Ni3SnIn2 (P-6m2)

Ni3SnIn2 was built from Ni3AgIn2 (P-6m2; itself made from NiIn by substitution) by replacing Ag by Sn.

PBEsol: plane-wave DFT, gave the structure
MACE-MPA-0: machine-learned potential, relaxed for itself

Computing times, on virtual CPUs of a shared Intel Xeon (Granite Rapids) server
Method | k-points | One run
PBEsol | 8×8×9 | 70 s on 1 CPU
r2SCAN | 8×8×9 | 55 s on 1 CPU
MACE-MPA-0 | n/a | under 1 s on 1 CPU
One run is the wall time to compute the 6-atom cell from scratch, at fixed geometry with those k-points, plus any analysis of its bands, orbitals and charges, which differs between methods.

The properties listed below are for a state with no moment on Ni. The plasma energy is the unscreened one, from the bands' slopes on the Fermi surface, which was sampled on a fine grid of its own, and not on the k-mesh. It is not the plasmon's energy, which is shifted by transitions between bands. Among metals that have been measured, Drude fits to optical data mostly come within 10% of such values for simple and noble metals. They are up to about 40% lower for transition metals and their compounds, and lower still for strongly correlated ones. The mean over directions is a root mean square, and can be far from the value in any one direction: here the values in the basal plane and along c differ by a factor of up to 2.3. The resistivity is only the part that phonons cause in a perfect, ordered crystal, by the Boltzmann equation with harmonic phonons and no thermal expansion. In tests, half of 39 compounds measured 1.2 to 2 times PBEsol's, in part from their defects. A third measured more, carbides often several times as much, and a few somewhat less. The mean over directions is the inverse of the mean conductivity, and is near a polycrystal's value.

data_Ni3SnIn2
_symmetry_space_group_name_H-M 'P-6m2'
_symmetry_Int_Tables_number 187
_cell_length_a 5.22
_cell_length_b 5.22
_cell_length_c 4.262
_cell_angle_alpha 90
_cell_angle_beta 90
_cell_angle_gamma 120
loop_
_atom_site_label
_atom_site_fract_x
_atom_site_fract_y
_atom_site_fract_z
Ni1 0.5009 0.0018 0
Sn1 0.6667 0.3333 0.5
In1 0.3333 0.6667 0.5
In2 0 0 0

Property | Method and value
Formation energy (eV/atom) | PBEsol gives −0.264, MACE-MPA-0 gives −0.205
Volume per atom (Å³) | PBEsol gives 16.76, MACE-MPA-0 gives 17.53
Resistivity from phonons at 300 K (mean over directions), in μΩ cm | PBEsol gives 9.7
Drude plasma energy (mean over directions), in eV | PBEsol gives 4.81

It has no band gap in PBEsol, and the states at the Fermi level are mainly Ni d.

At 0 K, PBEsol finds no imaginary vibration in a supercell of 72 atoms.